Y3Sc4N7 (R-3m)

Y3Sc4N7 was modelled from Y3Sc4N7 (R3m; itself made from ScN by substitution) by rearranging the Sc and Y atoms into a pattern of space group R-3m.

How was it computed?
Our DFT code relaxed the cell in r2SCAN, with our DFT code's soft PAW datasets, plane waves to 500 eV, Gaussian smearing of 0.02 eV. That geometry also served for the hybrid HSEsol (our DFT code). A copy was also relaxed with PBEsol (our DFT code).

Computing times, on virtual CPUs of a shared Intel Xeon (Granite Rapids) server
Method | k-points | One run
r2SCAN (our DFT code) | 8×8×8 | 2.5 min on 2 CPUs
r2SCAN (VASP) | 8×8×8 | not given
PBEsol (our DFT code) | 8×8×8 | 2 min on 1 CPU
SCAN (VASP) | 8×8×8 | not given
HSEsol (our DFT code) | 5×5×5 | 2.1 min on 6 CPUs
One run is the wall time to compute the 14-atom cell from scratch, at fixed geometry with those k-points, plus any analysis of its bands, orbitals and charges, which differs between methods.

The HSEsol k-mesh misses a band edge, which was reached by a step of 0.33 eV along the r2SCAN bands.

Where are the atoms?
The crystal is trigonal, R-3m (No. 166, hexagonal axes), with a = 3.306 Å, c = 56.662 Å. Its sites are N 6c (0, 0, 0.3588), 6c (0, 0, 0.0707), 6c (0, 0, 0.2118), 3b (0, 0, 1/2); Sc 6c (0, 0, 0.2853), 6c (0, 0, 0.1441); Y 6c (0, 0, 0.4294), 3a (0, 0, 0). Y has 6 N at 2.39 Å; Sc has 6 N at 2.30 Å.

What does the calculation predict?
Property | Method and value
Band gap (eV) | r2SCAN gives 0.38, HSEsol gives 0.86, PBEsol gives 0.00
Formation energy (eV/atom) | r2SCAN gives −2.045, PBEsol gives −1.921
Volume per atom (Å³) | r2SCAN gives 12.77, PBEsol gives 12.48
Bulk modulus (GPa) | PBEsol gives 191
Harmonic-mean electron mass (m_e) | r2SCAN gives 0.221
Harmonic-mean hole mass (m_e) | r2SCAN gives 0.37

In r2SCAN the gap is indirect; the valence edge is mainly N p; the conduction edge is mainly Sc d and Y d.

What is known of its stability?
At 0 K, PBEsol finds no imaginary vibration at the zone centre.